Co3Sn3Si (Cm)

Co3Sn3Si was derived from Ni3Sn4 (C2/m) by replacing 25% of the Sn by Si in an ordered pattern, then replacing Ni by Co.

Method
VASP relaxed the cell in r2SCAN, with PBE PAW potentials (Si, Co, Sn_d), a 450 eV cutoff, Gaussian smearing of 0.1 eV. That geometry also served for WC (GPAW). A copy was also relaxed with PBEsol (VASP) and the machine-learned potential PET-OMat-S.

Computing times, on virtual CPUs of a shared Intel Xeon server
Method | k-points | One run
r2SCAN (VASP) | 10×10×8 | not given
r2SCAN (GPAW) | 10×10×8 | 16 min on 8 CPUs
PBEsol (VASP) | 10×10×8 | not given
WC (GPAW) | 10×10×8 | 4.5 min on 8 CPUs
r2SCAN+rVV10 (VASP) | 10×10×8 | not given
PET-OMat-S | n/a | under 1 s on 1 CPU
One run is the wall time to compute the 7-atom cell from scratch, at fixed geometry with those k-points, plus any analysis of its bands, orbitals and charges, which differs between methods.

The properties listed below are for a state with no moment on Co. The density of states is a broadened average over interpolated bands, and can be 20% or more from the value at the Fermi level itself.

Structure
The crystal is monoclinic (Cm). Its primitive cell in fractional coordinates:
a, b, c = 6.379, 6.379, 5.385 Å; α, β, γ = 109.99°, 109.99°, 34.64°
Co 0.0097 0.0097 0.0377
Co 0.7611 0.7611 0.661
Co 0.2221 0.2221 0.32
Si 0.6049 0.6049 0.2732
Sn 0.4119 0.4119 0.7265
Sn 0.8386 0.8386 0.1912
Sn 0.1518 0.1518 0.7904

Stability
At 0 K, PET-OMat-S finds no imaginary vibration in a supercell of 56 atoms. In r2SCAN it is unstable against its elements.

Properties
Method | Formation energy (eV/atom) | Volume per atom (Å³) | Bulk modulus (GPa) | Density of states at E_F (states/eV per atom)
r2SCAN | 0.033 | 16.61 | n/a | 0.53
PBEsol | −0.184 | 16.25 | n/a | 0.61
PET-OMat-S | −0.110 | 17.02 | 93 | n/a
WC | n/a | n/a | n/a | 0.60

It has no band gap in r2SCAN, and the states at the Fermi level are mainly Co d.